Relaxed structures: NbPt2

Shear strain was applied to NbPt2 between [100] and [001]. The strain is the decrease of the right angle between them, in hundredths of a radian. Only the atoms relaxed in the strained cells.

NbPt2 (Immm), relaxed in BLYP (VASP):
{"group": "Immm", "cell": {"a": 2.889, "b": 4.063, "c": 8.737}, "sites": [["Nb", "2a", 0, 0, 0], ["Pt", "4i", 0, 0, 0.3365]]}

NbPt2 (Immm), relaxed in BEEF-vdW (VASP):
{"group": "Immm", "cell": {"a": 2.84, "b": 4.002, "c": 8.589}, "sites": [["Nb", "2a", 0, 0, 0], ["Pt", "4i", 0, 0, 0.336]]}

NbPt2 (Immm), relaxed in r2SCAN+D3(BJ)+SOC (our DFT code):
{"group": "Immm", "cell": {"a": 2.79, "b": 3.953, "c": 8.471}, "sites": [["Nb", "2a", 0, 0, 0], ["Pt", "4i", 0, 0, 0.3354]]}

NbPt2 (Immm), +1.5% shear strain between [100] and [001], relaxed in r2SCAN (our DFT code):
{"group": "C2/m", "cell": {"a": 8.929, "b": 3.971, "c": 2.807, "beta": 107.46}, "sites": [["Nb", "2a", 0, 0, 0], ["Pt", "4i", 0.1644, 0.5, 0.664]]}

NbPt2 (Immm), +1.5% shear strain between [100] and [001], relaxed in PBEsol (our DFT code):
{"group": "C2/m", "cell": {"a": 8.864, "b": 3.954, "c": 2.789, "beta": 107.47}, "sites": [["Nb", "2a", 0, 0, 0], ["Pt", "4i", 0.1645, 0.5, 0.664]]}

NbPt2 (Immm), +1.5% shear strain between [100] and [001], relaxed in BLYP (VASP):
{"group": "C2/m", "cell": {"a": 9.163, "b": 4.062, "c": 2.889, "beta": 107.52}, "sites": [["Nb", "2a", 0, 0, 0], ["Pt", "4i", 0.1635, 0.5, 0.663]]}

NbPt2 (Immm), +1.5% shear strain between [100] and [001], relaxed in r2SCAN+D3(BJ)+SOC (our DFT code):
{"group": "C2/m", "cell": {"a": 8.879, "b": 3.953, "c": 2.79, "beta": 107.45}, "sites": [["Nb", "2a", 0, 0, 0], ["Pt", "4i", 0.1646, 0.5, 0.6643]]}

NbPt2 (Immm), +1.5% shear strain between [100] and [001], relaxed in HSE06 (our DFT code):
{"group": "C2/m", "cell": {"a": 8.891, "b": 3.969, "c": 2.785, "beta": 107.39}, "sites": [["Nb", "2a", 0, 0, 0], ["Pt", "4i", 0.1644, 0.5, 0.6642]]}

NbPt2 (Immm), +3% shear strain between [100] and [001], relaxed in r2SCAN (our DFT code):
{"group": "C2/m", "cell": {"a": 8.89, "b": 3.971, "c": 2.807, "beta": 106.68}, "sites": [["Nb", "2a", 0, 0, 0], ["Pt", "4i", 0.1644, 0.5, 0.6637]]}

NbPt2 (Immm), +3% shear strain between [100] and [001], relaxed in PBEsol (our DFT code):
{"group": "C2/m", "cell": {"a": 8.825, "b": 3.954, "c": 2.789, "beta": 106.69}, "sites": [["Nb", "2a", 0, 0, 0], ["Pt", "4i", 0.1645, 0.5, 0.6634]]}

NbPt2 (Immm), +3% shear strain between [100] and [001], relaxed in BLYP (VASP):
{"group": "C2/m", "cell": {"a": 9.122, "b": 4.062, "c": 2.889, "beta": 106.74}, "sites": [["Nb", "2a", 0, 0, 0], ["Pt", "4i", 0.1635, 0.5, 0.6625]]}

NbPt2 (Immm), +3% shear strain between [100] and [001], relaxed in r2SCAN+D3(BJ)+SOC (our DFT code):
{"group": "C2/m", "cell": {"a": 8.84, "b": 3.953, "c": 2.79, "beta": 106.67}, "sites": [["Nb", "2a", 0, 0, 0], ["Pt", "4i", 0.1646, 0.5, 0.6639]]}

NbPt2 (Immm), +3% shear strain between [100] and [001], relaxed in HSE06 (our DFT code):
{"group": "C2/m", "cell": {"a": 8.852, "b": 3.969, "c": 2.785, "beta": 106.61}, "sites": [["Nb", "2a", 0, 0, 0], ["Pt", "4i", 0.1644, 0.5, 0.6641]]}

NbPt2 (Immm), +4.5% shear strain between [100] and [001], relaxed in r2SCAN (our DFT code):
{"group": "C2/m", "cell": {"a": 8.851, "b": 3.971, "c": 2.807, "beta": 105.9}, "sites": [["Nb", "2a", 0, 0, 0], ["Pt", "4i", 0.1643, 0.5, 0.6634]]}

NbPt2 (Immm), +4.5% shear strain between [100] and [001], relaxed in PBEsol (our DFT code):
{"group": "C2/m", "cell": {"a": 8.786, "b": 3.954, "c": 2.789, "beta": 105.91}, "sites": [["Nb", "2a", 0, 0, 0], ["Pt", "4i", 0.1645, 0.5, 0.6629]]}

NbPt2 (Immm), +4.5% shear strain between [100] and [001], relaxed in BLYP (VASP):
{"group": "C2/m", "cell": {"a": 9.082, "b": 4.062, "c": 2.889, "beta": 105.95}, "sites": [["Nb", "2a", 0, 0, 0], ["Pt", "4i", 0.1635, 0.5, 0.6621]]}

NbPt2 (Immm), +4.5% shear strain between [100] and [001], relaxed in BEEF-vdW (VASP):
{"group": "C2/m", "cell": {"a": 8.927, "b": 4.002, "c": 2.84, "beta": 105.96}, "sites": [["Nb", "2a", 0, 0, 0], ["Pt", "4i", 0.164, 0.5, 0.6631]]}

NbPt2 (Immm), +4.5% shear strain between [100] and [001], relaxed in r2SCAN+D3(BJ)+SOC (our DFT code):
{"group": "C2/m", "cell": {"a": 8.801, "b": 3.953, "c": 2.791, "beta": 105.89}, "sites": [["Nb", "2a", 0, 0, 0], ["Pt", "4i", 0.1646, 0.5, 0.6634]]}

NbPt2 (Immm), +4.5% shear strain between [100] and [001], relaxed in HSE06 (our DFT code):
{"group": "C2/m", "cell": {"a": 8.813, "b": 3.969, "c": 2.786, "beta": 105.83}, "sites": [["Nb", "2a", 0, 0, 0], ["Pt", "4i", 0.1644, 0.5, 0.6639]]}

NbPt2 (Immm), +4.5% shear strain between [100] and [001], relaxed in HISS (our DFT code):
{"group": "C2/m", "cell": {"a": 8.794, "b": 3.966, "c": 2.771, "beta": 105.77}, "sites": [["Nb", "2a", 0, 0, 0], ["Pt", "4i", 0.1645, 0.5, 0.6646]]}
